Relaxed structures: CaCu2Zn9

In CaCu2Zn9, one Zn atom in 27 (8-fold site) was replaced by Al or In. All runs used one cell of 36 atoms, in which the atoms and the lattice relaxed.

CaCu2Zn9 (P6/mmm), relaxed in r2SCAN+D3(BJ):
{"group": "P6/mmm", "cell": {"a": 8.217, "c": 3.065}, "sites": [["Ca", "1a", 0, 0, 0], ["Cu", "2c", "1/3", "2/3", 0], ["Zn", "3f", 0, 0.5, 0], ["Zn", "6m", 0.1895, 0.379, 0.5]]}

Al substituting for Zn (8-fold site) in CaCu2Zn9 (P6/mmm), 1 in 27, relaxed in r2SCAN:
{"group": "Amm2", "cell": {"a": 9.453, "b": 8.248, "c": 14.278}, "sites": [["Al", "2a", 0, 0, 0.2], ["Ca", "2b", 0.5, 0, 0.0028], ["Ca", "4c", 0.166, 0, 0.9966], ["Cu", "2b", 0.5, 0, 0.3317], ["Cu", "2b", 0.5, 0, 0.6649], ["Cu", "4c", 0.1705, 0, 0.6666], ["Cu", "4c", 0.1764, 0, 0.3332], ["Zn", "2a", 0, 0, 0.806], ["Zn", "2b", 0.5, 0, 0.4991], ["Zn", "4c", 0.1656, 0, 0.4999], ["Zn", "4c", 0.3323, 0, 0.1889], ["Zn", "4c", 0.3405, 0, 0.809], ["Zn", "4d", 0, 0.2078, 0.4031], ["Zn", "4d", 0, 0.2125, 0.5982], ["Zn", "4e", 0.5, 0.248, 0.2466], ["Zn", "8f", 0.1719, 0.2456, 0.7533], ["Zn", "8f", 0.3318, 0.2132, 0.5944], ["Zn", "8f", 0.3386, 0.2146, 0.4051]]}

Al substituting for Zn (8-fold site) in CaCu2Zn9 (P6/mmm), 1 in 27, relaxed in PBEsol:
{"group": "Amm2", "cell": {"a": 9.333, "b": 8.221, "c": 14.232}, "sites": [["Al", "2a", 0, 0, 0.1986], ["Ca", "2b", 0.5, 0, 0.003], ["Ca", "4c", 0.1659, 0, 0.9964], ["Cu", "2b", 0.5, 0, 0.3318], ["Cu", "2b", 0.5, 0, 0.665], ["Cu", "4c", 0.171, 0, 0.6666], ["Cu", "4c", 0.1773, 0, 0.3331], ["Zn", "2a", 0, 0, 0.8068], ["Zn", "2b", 0.5, 0, 0.4992], ["Zn", "4c", 0.1661, 0, 0.4998], ["Zn", "4c", 0.3323, 0, 0.1881], ["Zn", "4c", 0.3409, 0, 0.8101], ["Zn", "4d", 0, 0.2086, 0.4035], ["Zn", "4d", 0, 0.2132, 0.5976], ["Zn", "4e", 0.5, 0.248, 0.2467], ["Zn", "8f", 0.1722, 0.2454, 0.7535], ["Zn", "8f", 0.3317, 0.2146, 0.594], ["Zn", "8f", 0.3389, 0.2162, 0.4055]]}

Al substituting for Zn (8-fold site) in CaCu2Zn9 (P6/mmm), 1 in 27, relaxed in r2SCAN+D3(BJ):
{"group": "Amm2", "cell": {"a": 9.293, "b": 8.205, "c": 14.198}, "sites": [["Al", "2a", 0, 0, 0.1986], ["Ca", "2b", 0.5, 0, 0.0029], ["Ca", "4c", 0.1658, 0, 0.9966], ["Cu", "2b", 0.5, 0, 0.3317], ["Cu", "2b", 0.5, 0, 0.665], ["Cu", "4c", 0.1705, 0, 0.6666], ["Cu", "4c", 0.1766, 0, 0.3332], ["Zn", "2a", 0, 0, 0.8071], ["Zn", "2b", 0.5, 0, 0.4991], ["Zn", "4c", 0.1659, 0, 0.4999], ["Zn", "4c", 0.3321, 0, 0.1881], ["Zn", "4c", 0.3405, 0, 0.81], ["Zn", "4d", 0, 0.2092, 0.4037], ["Zn", "4d", 0, 0.2141, 0.5975], ["Zn", "4e", 0.5, 0.248, 0.2467], ["Zn", "8f", 0.1717, 0.2457, 0.7532], ["Zn", "8f", 0.3316, 0.2147, 0.594], ["Zn", "8f", 0.3386, 0.2161, 0.4055]]}

In substituting for Zn (8-fold site) in CaCu2Zn9 (P6/mmm), 1 in 27, relaxed in r2SCAN:
{"group": "Amm2", "cell": {"a": 9.526, "b": 8.265, "c": 14.33}, "sites": [["Ca", "2b", 0.5, 0, 0.0068], ["Ca", "4c", 0.1664, 0, 0.9905], ["Cu", "2b", 0.5, 0, 0.3308], ["Cu", "2b", 0.5, 0, 0.6638], ["Cu", "4c", 0.1797, 0, 0.6675], ["Cu", "4c", 0.1886, 0, 0.3349], ["In", "2a", 0, 0, 0.1925], ["Zn", "2a", 0, 0, 0.8009], ["Zn", "2b", 0.5, 0, 0.4989], ["Zn", "4c", 0.1713, 0, 0.5003], ["Zn", "4c", 0.3312, 0, 0.188], ["Zn", "4c", 0.3506, 0, 0.8102], ["Zn", "4d", 0, 0.1983, 0.5972], ["Zn", "4d", 0, 0.1995, 0.4022], ["Zn", "4e", 0.5, 0.2447, 0.2427], ["Zn", "8f", 0.1784, 0.2397, 0.7596], ["Zn", "8f", 0.331, 0.2152, 0.5941], ["Zn", "8f", 0.3455, 0.2166, 0.4061]]}

In substituting for Zn (8-fold site) in CaCu2Zn9 (P6/mmm), 1 in 27, relaxed in PBEsol:
{"group": "Amm2", "cell": {"a": 9.41, "b": 8.235, "c": 14.279}, "sites": [["Ca", "2b", 0.5, 0, 0.0064], ["Ca", "4c", 0.1662, 0, 0.9908], ["Cu", "2b", 0.5, 0, 0.331], ["Cu", "2b", 0.5, 0, 0.664], ["Cu", "4c", 0.1807, 0, 0.6674], ["Cu", "4c", 0.1897, 0, 0.3348], ["In", "2a", 0, 0, 0.1918], ["Zn", "2a", 0, 0, 0.8017], ["Zn", "2b", 0.5, 0, 0.499], ["Zn", "4c", 0.1711, 0, 0.5002], ["Zn", "4c", 0.3319, 0, 0.1871], ["Zn", "4c", 0.35, 0, 0.8111], ["Zn", "4d", 0, 0.1995, 0.597], ["Zn", "4d", 0, 0.2005, 0.4026], ["Zn", "4e", 0.5, 0.2451, 0.2432], ["Zn", "8f", 0.1778, 0.2401, 0.7591], ["Zn", "8f", 0.3311, 0.2167, 0.5937], ["Zn", "8f", 0.3452, 0.2181, 0.4066]]}

In substituting for Zn (8-fold site) in CaCu2Zn9 (P6/mmm), 1 in 27, relaxed in r2SCAN+D3(BJ):
{"group": "Amm2", "cell": {"a": 9.378, "b": 8.218, "c": 14.247}, "sites": [["Ca", "2b", 0.5, 0, 0.0063], ["Ca", "4c", 0.166, 0, 0.9909], ["Cu", "2b", 0.5, 0, 0.331], ["Cu", "2b", 0.5, 0, 0.6639], ["Cu", "4c", 0.1797, 0, 0.6675], ["Cu", "4c", 0.1895, 0, 0.3349], ["In", "2a", 0, 0, 0.1919], ["Zn", "2a", 0, 0, 0.802], ["Zn", "2b", 0.5, 0, 0.499], ["Zn", "4c", 0.1705, 0, 0.5002], ["Zn", "4c", 0.3318, 0, 0.1871], ["Zn", "4c", 0.3498, 0, 0.811], ["Zn", "4d", 0, 0.2002, 0.5967], ["Zn", "4d", 0, 0.2009, 0.4025], ["Zn", "4e", 0.5, 0.2452, 0.2432], ["Zn", "8f", 0.1781, 0.2401, 0.7591], ["Zn", "8f", 0.3308, 0.2165, 0.5937], ["Zn", "8f", 0.345, 0.2179, 0.4066]]}
